Relaxed structures: NiPt

In NiPt, the spins of the Ni atoms were started parallel, alternating in sign from one plane of Ni to the next, or absent. Indices refer to the conventional cell of the ordered crystal (P3m1). On the cubic axes of the simpler crystal in which Ni and Pt aren't told apart, (11-20) is of the type {110}. The atoms, the lattice and the sizes of the moments relaxed in each state.

NiPt (P3m1), spins ferromagnetic, relaxed in PBE (VASP):
{"group": "P3m1", "cell": {"a": 2.707, "c": 12.853}, "sites": [["Ni", "1a", 0, 0, 0.5062], ["Ni", "1b", "1/3", "2/3", 0.1732], ["Ni", "1b", "1/3", "2/3", 0.6534], ["Pt", "1a", 0, 0, 0.0095], ["Pt", "1c", "2/3", "1/3", 0.339], ["Pt", "1c", "2/3", "1/3", 0.8187]]}

NiPt (started in P3m1), spins alternating (11-20) planes, relaxed in PBE (VASP):
{"group": "Cm", "cell": {"a": 4.703, "b": 2.701, "c": 12.804, "beta": 90.09}, "sites": [["Ni", "2a", 0.3336, 0, 0.1734], ["Ni", "2a", 0.3348, 0, 0.6529], ["Ni", "2a", 0.4985, 0.5, 0.5066], ["Pt", "2a", 0.1671, 0.5, 0.3392], ["Pt", "2a", 0.1673, 0.5, 0.8184], ["Pt", "2a", 0.4987, 0.5, 0.0095]]}

NiPt (P3m1), no spin, relaxed in PBE (VASP):
{"group": "P3m1", "cell": {"a": 2.71, "c": 12.731}, "sites": [["Ni", "1a", 0, 0, 0.5065], ["Ni", "1b", "1/3", "2/3", 0.1737], ["Ni", "1b", "1/3", "2/3", 0.6528], ["Pt", "1a", 0, 0, 0.0091], ["Pt", "1c", "2/3", "1/3", 0.3396], ["Pt", "1c", "2/3", "1/3", 0.8183]]}
